Relaxed structures: InBi

A uniaxial stress strained InBi along [001]. Positive strain is tensile. The atoms and the rest of the lattice relaxed, so that the only stress is the imposed one.

InBi (P4/nmm), relaxed in PBE+D3(BJ) (CP2K):
{"group": "P4/nmm", "origin": 2, "cell": {"a": 4.926, "c": 4.9}, "sites": [["Bi", "2c", 0.25, 0.25, 0.6009], ["In", "2a", 0.25, 0.75, 0]]}

InBi (P4/nmm), -2.4% uniaxial strain along [001], relaxed in PBE (VASP):
{"group": "P4/nmm", "origin": 2, "cell": {"a": 4.995, "c": 4.965}, "sites": [["Bi", "2c", 0.25, 0.25, 0.6088], ["In", "2a", 0.25, 0.75, 0]]}

InBi (P4/nmm), -2.4% uniaxial strain along [001], relaxed in PBEsol (GPAW):
{"group": "P4/nmm", "origin": 2, "cell": {"a": 4.917, "c": 4.79}, "sites": [["Bi", "2c", 0.25, 0.25, 0.602], ["In", "2a", 0.25, 0.75, 0]]}

InBi (P4/nmm), -2.4% uniaxial strain along [001], relaxed in PBE+D3(BJ) (CP2K):
{"group": "P4/nmm", "origin": 2, "cell": {"a": 4.963, "c": 4.783}, "sites": [["Bi", "2c", 0.25, 0.25, 0.5939], ["In", "2a", 0.25, 0.75, 0]]}

InBi (P4/nmm), -1.2% uniaxial strain along [001], relaxed in PBE (VASP):
{"group": "P4/nmm", "origin": 2, "cell": {"a": 4.978, "c": 5.026}, "sites": [["Bi", "2c", 0.25, 0.25, 0.6123], ["In", "2a", 0.25, 0.75, 0]]}

InBi (P4/nmm), -1.2% uniaxial strain along [001], relaxed in PBEsol (GPAW):
{"group": "P4/nmm", "origin": 2, "cell": {"a": 4.898, "c": 4.849}, "sites": [["Bi", "2c", 0.25, 0.25, 0.6052], ["In", "2a", 0.25, 0.75, 0]]}

InBi (P4/nmm), -1.2% uniaxial strain along [001], relaxed in PBE+D3(BJ) (CP2K):
{"group": "P4/nmm", "origin": 2, "cell": {"a": 4.944, "c": 4.842}, "sites": [["Bi", "2c", 0.25, 0.25, 0.5979], ["In", "2a", 0.25, 0.75, 0]]}

InBi (P4/nmm), +1.2% uniaxial strain along [001], relaxed in PBE (VASP):
{"group": "P4/nmm", "origin": 2, "cell": {"a": 4.944, "c": 5.148}, "sites": [["Bi", "2c", 0.25, 0.25, 0.6186], ["In", "2a", 0.25, 0.75, 0]]}

InBi (P4/nmm), +1.2% uniaxial strain along [001], relaxed in PBEsol (GPAW):
{"group": "P4/nmm", "origin": 2, "cell": {"a": 4.861, "c": 4.966}, "sites": [["Bi", "2c", 0.25, 0.25, 0.611], ["In", "2a", 0.25, 0.75, 0]]}

InBi (P4/nmm), +1.2% uniaxial strain along [001], relaxed in PBE+D3(BJ) (CP2K):
{"group": "P4/nmm", "origin": 2, "cell": {"a": 4.908, "c": 4.959}, "sites": [["Bi", "2c", 0.25, 0.25, 0.6039], ["In", "2a", 0.25, 0.75, 0]]}

InBi (P4/nmm), +2.4% uniaxial strain along [001], relaxed in PBE (VASP):
{"group": "P4/nmm", "origin": 2, "cell": {"a": 4.928, "c": 5.209}, "sites": [["Bi", "2c", 0.25, 0.25, 0.6214], ["In", "2a", 0.25, 0.75, 0]]}

InBi (P4/nmm), +2.4% uniaxial strain along [001], relaxed in PBEsol (GPAW):
{"group": "P4/nmm", "origin": 2, "cell": {"a": 4.843, "c": 5.025}, "sites": [["Bi", "2c", 0.25, 0.25, 0.6137], ["In", "2a", 0.25, 0.75, 0]]}

InBi (P4/nmm), +2.4% uniaxial strain along [001], relaxed in PBE+D3(BJ) (CP2K):
{"group": "P4/nmm", "origin": 2, "cell": {"a": 4.891, "c": 5.018}, "sites": [["Bi", "2c", 0.25, 0.25, 0.6068], ["In", "2a", 0.25, 0.75, 0]]}

InBi (P4/nmm), +2.4% uniaxial strain along [001], other dimensions held, relaxed in PBE (VASP):
{"group": "P4/nmm", "origin": 2, "cell": {"a": 4.961, "c": 5.209}, "sites": [["Bi", "2c", 0.25, 0.25, 0.6231], ["In", "2a", 0.25, 0.75, 0]]}

InBi (P4/nmm), +2.4% uniaxial strain along [001], other dimensions held, relaxed in PBEsol (GPAW):
{"group": "P4/nmm", "origin": 2, "cell": {"a": 4.879, "c": 5.025}, "sites": [["Bi", "2c", 0.25, 0.25, 0.6157], ["In", "2a", 0.25, 0.75, 0]]}

InBi (P4/nmm), +2.4% uniaxial strain along [001], other dimensions held, relaxed in PBE+D3(BJ) (CP2K):
{"group": "P4/nmm", "origin": 2, "cell": {"a": 4.926, "c": 5.018}, "sites": [["Bi", "2c", 0.25, 0.25, 0.6082], ["In", "2a", 0.25, 0.75, 0]]}
